Relaxed structures: SrTiO3

In SrTiO3, one Sr atom in 8 was replaced by Sc, In or Lu. All runs used one cell of 40 atoms, in which the atoms and the lattice relaxed.

SrTiO3 (Pm-3m), relaxed in TPSS (VASP):
{"group": "Pm-3m", "cell": {"a": 3.929}, "sites": [["O", "3c", 0, 0.5, 0.5], ["Sr", "1a", 0, 0, 0], ["Ti", "1b", 0.5, 0.5, 0.5]]}

Sc substituting for Sr in SrTiO3 (Pm-3m), 1 in 8, relaxed in r2SCAN (our DFT code):
{"group": "Pm-3m", "cell": {"a": 7.788}, "sites": [["O", "12i", 0, 0.242, 0.242], ["O", "12j", 0.2474, 0.2474, 0.5], ["Sc", "1a", 0, 0, 0], ["Sr", "1b", 0.5, 0.5, 0.5], ["Sr", "3c", 0, 0.5, 0.5], ["Sr", "3d", 0, 0, 0.5], ["Ti", "8g", 0.2486, 0.2486, 0.2486]]}

Sc substituting for Sr in SrTiO3 (Pm-3m), 1 in 8, relaxed in PBEsol (our DFT code):
{"group": "Pm-3m", "cell": {"a": 7.756}, "sites": [["O", "12i", 0, 0.242, 0.242], ["O", "12j", 0.2474, 0.2474, 0.5], ["Sc", "1a", 0, 0, 0], ["Sr", "1b", 0.5, 0.5, 0.5], ["Sr", "3c", 0, 0.5, 0.5], ["Sr", "3d", 0, 0, 0.5], ["Ti", "8g", 0.2487, 0.2487, 0.2487]]}

In substituting for Sr in SrTiO3 (Pm-3m), 1 in 8, spin-polarized, relaxed in r2SCAN (our DFT code):
{"group": "Pm-3m", "cell": {"a": 7.81}, "sites": [["In", "1a", 0, 0, 0], ["O", "12i", 0, 0.2506, 0.2506], ["O", "12j", 0.25, 0.25, 0.5], ["Sr", "1b", 0.5, 0.5, 0.5], ["Sr", "3c", 0, 0.5, 0.5], ["Sr", "3d", 0, 0, 0.5], ["Ti", "8g", 0.2497, 0.2497, 0.2497]]}

In substituting for Sr in SrTiO3 (Pm-3m), 1 in 8, spin-polarized, relaxed in PBEsol (our DFT code):
{"group": "Pm-3m", "cell": {"a": 7.78}, "sites": [["In", "1a", 0, 0, 0], ["O", "12i", 0, 0.2511, 0.2511], ["O", "12j", 0.2501, 0.2501, 0.5], ["Sr", "1b", 0.5, 0.5, 0.5], ["Sr", "3c", 0, 0.5, 0.5], ["Sr", "3d", 0, 0, 0.5], ["Ti", "8g", 0.2498, 0.2498, 0.2498]]}

Lu substituting for Sr in SrTiO3 (Pm-3m), 1 in 8, relaxed in r2SCAN (our DFT code):
{"group": "Pm-3m", "cell": {"a": 7.795}, "sites": [["Lu", "1a", 0, 0, 0], ["O", "12i", 0, 0.2421, 0.2421], ["O", "12j", 0.2477, 0.2477, 0.5], ["Sr", "1b", 0.5, 0.5, 0.5], ["Sr", "3c", 0, 0.5, 0.5], ["Sr", "3d", 0, 0, 0.5], ["Ti", "8g", 0.2491, 0.2491, 0.2491]]}

Lu substituting for Sr in SrTiO3 (Pm-3m), 1 in 8, relaxed in PBEsol (our DFT code):
{"group": "Pm-3m", "cell": {"a": 7.763}, "sites": [["Lu", "1a", 0, 0, 0], ["O", "12i", 0, 0.2423, 0.2423], ["O", "12j", 0.2477, 0.2477, 0.5], ["Sr", "1b", 0.5, 0.5, 0.5], ["Sr", "3c", 0, 0.5, 0.5], ["Sr", "3d", 0, 0, 0.5], ["Ti", "8g", 0.2492, 0.2492, 0.2492]]}

Lu substituting for Sr in SrTiO3 (Pm-3m), 1 in 8, relaxed in TPSS (VASP):
{"group": "Pm-3m", "cell": {"a": 7.829}, "sites": [["Lu", "1a", 0, 0, 0], ["O", "12i", 0, 0.2421, 0.2421], ["O", "12j", 0.2477, 0.2477, 0.5], ["Sr", "1b", 0.5, 0.5, 0.5], ["Sr", "3c", 0, 0.5, 0.5], ["Sr", "3d", 0, 0, 0.5], ["Ti", "8g", 0.2492, 0.2492, 0.2492]]}
